Cubic Co2AgS4 from first principles

The starting structure is a calculated one, made by putting other elements into a structure from the Materials Project or the Crystallography Open Database and relaxing it with the learned potential PET-OMat.

VASP relaxed the cell in r2SCAN, with PBE PAW potentials (S, Co, Ag), a 450 eV cutoff, Gaussian smearing of 0.1 eV. That geometry also served for the hybrid HSE06 (VASP) and PBEsol+SOC (VASP). A copy was also relaxed with PBEsol (VASP).

Computing times, on virtual CPUs of a shared Intel Xeon server
Method | k-points | One run
r2SCAN (VASP) | 6×6×6 | not given
r2SCAN (GPAW) | 6×6×6 | 4.5 min on 8 CPUs
PBEsol (VASP) | 6×6×6 | not given
PBEsol+SOC (VASP) | 6×6×6 | not given
TM (VASP) | 6×6×6 | not given
SCAN (VASP) | 6×6×6 | not given
HSE12s (VASP) | 3×3×3 | not given
HSE06 (VASP) | 6×6×6 | not given
PBEsol+DMFT (w2dynamics) | 6×6×6 | not given
One run is the wall time to compute the 14-atom cell from scratch, at fixed geometry with those k-points, plus any analysis of its bands, orbitals and charges, which differs between methods. HSE06 (VASP) takes its exact exchange from every second k-point along each axis. DMFT's k-points and times are for primitive cells, which can have fewer atoms, and one run covers its bands and all the iterations of its loop.

The properties listed below are for a state with no moment on Co. The formation energy's elemental references include the S8 molecule. HSE06 tends to make a metal's bands too wide and its moments too large, so a GGA is often nearer to measurement. The density of states is a broadened average over interpolated bands, and can be 20% or more from the value at the Fermi level itself.

Property | Method and value
Formation energy (eV/atom) | r2SCAN gives −0.418, PBEsol gives −0.428
Volume per atom (Å³) | r2SCAN gives 16.29, PBEsol gives 15.75
Density of states within 0.4 eV of E_F (states/eV per atom) | r2SCAN gives 0.48, HSE06 gives 0.31, PBEsol gives 0.51, PBEsol+SOC gives 0.55

It has no band gap in r2SCAN, and the states at the Fermi level are mainly Co d and S p. It has none in HSE06 either. Dynamical mean-field theory (PBEsol+DMFT in w2dynamics; U = 7.3 eV and J = 0.88 eV on Co d; a static U of 3 eV on S p) describes the paramagnet at 600 K. Such results depend on U and J, and some true Mott insulators stay metals. The paramagnet is a Fermi liquid. It has a mass enhancement of 1.1 and no large unscreened d moment.

At 0 K, the machine-learned potential SevenNet-0 finds no imaginary vibration at the zone centre.

The crystal is cubic, Fd-3m (No. 227, origin choice 1), with a = 9.699 Å. Its sites are S 32e (0.107, 0.107, 0.393); Co 16d (0.125, 0.125, 0.625); Ag 8a (0, 0, 0).